Crystal record: Mn2SSe (I41/amd)

This crystal was derived from Cd2SSe (I41/amd; itself made from CdS by substitution) by replacing Cd by Mg, then replacing Mg by Mn.

How was it computed?
The geometry is from r2SCAN (VASP, 500 eV cutoff) under symmetry constraints. Single-point runs followed with PBEsol+SOC (VASP). Values from PBEsol (VASP) follow a separate relaxation.

Computing times, on virtual CPUs of a shared Intel Xeon server
Method | k-points | One run
r2SCAN (VASP) | 10×10×10 | not given
r2SCAN (GPAW) | 10×10×10 | 16 min on 8 CPUs
PBEsol (VASP) | 10×10×10 | not given
PBEsol+SOC (VASP) | 10×10×10 | not given
TM (VASP) | 10×10×10 | not given
PBEsol+DMFT (w2dynamics) | 8×8×8 | not given
One run is the wall time to compute the 8-atom cell from scratch, at fixed geometry with those k-points, plus any analysis of its bands, orbitals and charges, which differs between methods. DMFT's k-points and times are for primitive cells, which can have fewer atoms, and one run covers its bands and all the iterations of its loop.

r2SCAN tends to overstate a metal's moments. The formation energy's elemental references include antiferromagnetic fcc Mn and the S8 molecule. The density of states is a broadened average over interpolated bands, and can be 20% or more from the value at the Fermi level itself. Bulk Mn2SSe was computed with parallel spins. At its relaxed geometry under PBEsol, the lower of two antiparallel starts ends about 70 meV per magnetic atom lower, so the moment, gap and stability given are not the ground state's.

Where are the atoms?
The crystal is tetragonal (I41/amd). Its primitive cell in extended XYZ format, in Å:
8
Lattice="-2.6783 2.6783 5.3401 2.6783 -2.6783 5.3401 2.6783 2.6783 -5.3401" pbc="T T T"
S 0 0 5.34
S 2.678 0 2.67
Se 0 0 0
Se 0 2.678 2.67
Mn 0 0 7.921
Mn 0 0 2.76
Mn 2.678 0 0.09
Mn 2.678 0 5.251

What does the calculation predict?
Property | r2SCAN | PBEsol | PBEsol+SOC
Formation energy (eV/atom) | −0.946 | −0.349 | n/a
Spin moment per atom (μB) | 2.50 | 2.13 | 2.35
Volume per atom (Å³) | 19.15 | 16.60 | n/a
Density of states at E_F (states/eV per atom) | 0.09 | 0.57 | 0.46

It has no band gap in r2SCAN, and the states at the Fermi level are mainly Mn d and Se p. Dynamical mean-field theory (PBEsol+DMFT in w2dynamics; U = 6 eV and J = 0.76 eV on Mn d; a static U of 3 eV on S p and 3 eV on Se p) describes the paramagnet at 600 K. Such results depend on U and J, and a gap is typically 0.6 eV off. The paramagnet is an insulator, whose states are 30% Mn d just below the gap and 94% just above. It has a gap of about 0.9 eV and unscreened d moments of up to 4.5 μB.

What is known of its stability?
At 0 K, the machine-learned potential MACE-MPA-0 finds no imaginary vibration in a supercell of 64 atoms.